Relaxed structures: WTiSiC3

In WTiSiC3, every W atom was replaced by Cr or Mo. Each began in the structure of WTiSiC3, and the atoms and the lattice relaxed within its symmetry.

WTiSiC3 (P3m1), relaxed in PBEsol (our DFT code):
{"group": "P3m1", "cell": {"a": 3.161, "c": 8.285}, "sites": [["C", "1a", 0, 0, 0.9802], ["C", "1b", "1/3", "2/3", 0.3294], ["C", "1c", "2/3", "1/3", 0.6797], ["Si", "1a", 0, 0, 0.7543], ["Ti", "1b", "1/3", "2/3", 0.077], ["W", "1c", "2/3", "1/3", 0.4294]]}

WTiSiC3 (P3m1), relaxed in MS-PBEl (VASP):
{"group": "P3m1", "cell": {"a": 3.182, "c": 8.345}, "sites": [["C", "1a", 0, 0, 0.9787], ["C", "1b", "1/3", "2/3", 0.3303], ["C", "1c", "2/3", "1/3", 0.6806], ["Si", "1a", 0, 0, 0.7537], ["Ti", "1b", "1/3", "2/3", 0.077], ["W", "1c", "2/3", "1/3", 0.4296]]}

WTiSiC3 (P3m1), relaxed in LAK (VASP):
{"group": "P3m1", "cell": {"a": 3.2, "c": 8.357}, "sites": [["C", "1a", 0, 0, 0.9783], ["C", "1b", "1/3", "2/3", 0.3307], ["C", "1c", "2/3", "1/3", 0.6817], ["Si", "1a", 0, 0, 0.7542], ["Ti", "1b", "1/3", "2/3", 0.0757], ["W", "1c", "2/3", "1/3", 0.4294]]}

WTiSiC3 (P3m1), relaxed in HSE06 (our DFT code):
{"group": "P3m1", "cell": {"a": 3.165, "c": 8.278}, "sites": [["C", "1a", 0, 0, 0.9804], ["C", "1b", "1/3", "2/3", 0.3301], ["C", "1c", "2/3", "1/3", 0.6802], ["Si", "1a", 0, 0, 0.7542], ["Ti", "1b", "1/3", "2/3", 0.0763], ["W", "1c", "2/3", "1/3", 0.4288]]}

CrTiSiC3 (P3m1), spin-polarized, relaxed in PBEsol (our DFT code):
{"group": "P3m1", "cell": {"a": 3.142, "c": 7.905}, "sites": [["C", "1a", 0, 0, 0.9818], ["C", "1b", "1/3", "2/3", 0.3517], ["C", "1c", "2/3", "1/3", 0.6699], ["Cr", "1c", "2/3", "1/3", 0.4194], ["Si", "1a", 0, 0, 0.7413], ["Ti", "1b", "1/3", "2/3", 0.0858]]}

CrTiSiC3 (P3m1), spin-polarized, relaxed in MS-PBEl (VASP):
{"group": "P3m1", "cell": {"a": 3.183, "c": 7.994}, "sites": [["C", "1a", 0, 0, 0.9818], ["C", "1b", "1/3", "2/3", 0.3491], ["C", "1c", "2/3", "1/3", 0.673], ["Cr", "1c", "2/3", "1/3", 0.4196], ["Si", "1a", 0, 0, 0.7423], ["Ti", "1b", "1/3", "2/3", 0.0842]]}

CrTiSiC3 (P3m1), spin-polarized, relaxed in LAK (VASP):
{"group": "P3m1", "cell": {"a": 3.194, "c": 8.087}, "sites": [["C", "1a", 0, 0, 0.9812], ["C", "1b", "1/3", "2/3", 0.342], ["C", "1c", "2/3", "1/3", 0.6762], ["Cr", "1c", "2/3", "1/3", 0.4238], ["Si", "1a", 0, 0, 0.7453], ["Ti", "1b", "1/3", "2/3", 0.0814]]}

CrTiSiC3 (P3m1), spin-polarized, relaxed in HSE06 (our DFT code):
{"group": "P3m1", "cell": {"a": 3.16, "c": 7.998}, "sites": [["C", "1a", 0, 0, 0.9835], ["C", "1b", "1/3", "2/3", 0.3419], ["C", "1c", "2/3", "1/3", 0.6747], ["Cr", "1c", "2/3", "1/3", 0.4239], ["Si", "1a", 0, 0, 0.7448], ["Ti", "1b", "1/3", "2/3", 0.0813]]}

MoTiSiC3 (P3m1), relaxed in PBEsol (our DFT code):
{"group": "P3m1", "cell": {"a": 3.159, "c": 8.268}, "sites": [["C", "1a", 0, 0, 0.9804], ["C", "1b", "1/3", "2/3", 0.3301], ["C", "1c", "2/3", "1/3", 0.6801], ["Mo", "1c", "2/3", "1/3", 0.4289], ["Si", "1a", 0, 0, 0.753], ["Ti", "1b", "1/3", "2/3", 0.0775]]}

MoTiSiC3 (P3m1), relaxed in MS-PBEl (VASP):
{"group": "P3m1", "cell": {"a": 3.183, "c": 8.332}, "sites": [["C", "1a", 0, 0, 0.979], ["C", "1b", "1/3", "2/3", 0.3306], ["C", "1c", "2/3", "1/3", 0.6813], ["Mo", "1c", "2/3", "1/3", 0.429], ["Si", "1a", 0, 0, 0.7527], ["Ti", "1b", "1/3", "2/3", 0.0774]]}

MoTiSiC3 (P3m1), relaxed in LAK (VASP):
{"group": "P3m1", "cell": {"a": 3.205, "c": 8.351}, "sites": [["C", "1a", 0, 0, 0.979], ["C", "1b", "1/3", "2/3", 0.3302], ["C", "1c", "2/3", "1/3", 0.6829], ["Mo", "1c", "2/3", "1/3", 0.4285], ["Si", "1a", 0, 0, 0.7536], ["Ti", "1b", "1/3", "2/3", 0.0758]]}

MoTiSiC3 (P3m1), relaxed in HSE06 (our DFT code):
{"group": "P3m1", "cell": {"a": 3.162, "c": 8.259}, "sites": [["C", "1a", 0, 0, 0.9806], ["C", "1b", "1/3", "2/3", 0.331], ["C", "1c", "2/3", "1/3", 0.6804], ["Mo", "1c", "2/3", "1/3", 0.4283], ["Si", "1a", 0, 0, 0.7528], ["Ti", "1b", "1/3", "2/3", 0.0768]]}

CrTiSiC3 (P3m1), held on the lattice of WTiSiC3, spin-polarized, relaxed in r2SCAN (our DFT code):
{"group": "P3m1", "cell": {"a": 3.177, "c": 8.301}, "sites": [["C", "1a", 0, 0, 0.9809], ["C", "1b", "1/3", "2/3", 0.3436], ["C", "1c", "2/3", "1/3", 0.6748], ["Cr", "1c", "2/3", "1/3", 0.4242], ["Si", "1a", 0, 0, 0.7446], ["Ti", "1b", "1/3", "2/3", 0.0819]]}

CrTiSiC3 (P3m1), held on the lattice of WTiSiC3, spin-polarized, relaxed in PBEsol (our DFT code):
{"group": "P3m1", "cell": {"a": 3.161, "c": 8.285}, "sites": [["C", "1a", 0, 0, 0.98], ["C", "1b", "1/3", "2/3", 0.3498], ["C", "1c", "2/3", "1/3", 0.671], ["Cr", "1c", "2/3", "1/3", 0.4225], ["Si", "1a", 0, 0, 0.7424], ["Ti", "1b", "1/3", "2/3", 0.0843]]}

CrTiSiC3 (P3m1), held on the lattice of WTiSiC3, spin-polarized, relaxed in MS-PBEl (VASP):
{"group": "P3m1", "cell": {"a": 3.182, "c": 8.344}, "sites": [["C", "1a", 0, 0, 0.9798], ["C", "1b", "1/3", "2/3", 0.3434], ["C", "1c", "2/3", "1/3", 0.6749], ["Cr", "1c", "2/3", "1/3", 0.4249], ["Si", "1a", 0, 0, 0.7445], ["Ti", "1b", "1/3", "2/3", 0.0825]]}

CrTiSiC3 (P3m1), held on the lattice of WTiSiC3, spin-polarized, relaxed in LAK (VASP):
{"group": "P3m1", "cell": {"a": 3.2, "c": 8.357}, "sites": [["C", "1a", 0, 0, 0.9799], ["C", "1b", "1/3", "2/3", 0.3402], ["C", "1c", "2/3", "1/3", 0.6772], ["Cr", "1c", "2/3", "1/3", 0.4256], ["Si", "1a", 0, 0, 0.7462], ["Ti", "1b", "1/3", "2/3", 0.0808]]}

CrTiSiC3 (P3m1), held on the lattice of WTiSiC3, spin-polarized, relaxed in HSE06 (our DFT code):
{"group": "P3m1", "cell": {"a": 3.165, "c": 8.278}, "sites": [["C", "1a", 0, 0, 0.982], ["C", "1b", "1/3", "2/3", 0.3401], ["C", "1c", "2/3", "1/3", 0.6756], ["Cr", "1c", "2/3", "1/3", 0.4258], ["Si", "1a", 0, 0, 0.7456], ["Ti", "1b", "1/3", "2/3", 0.0809]]}
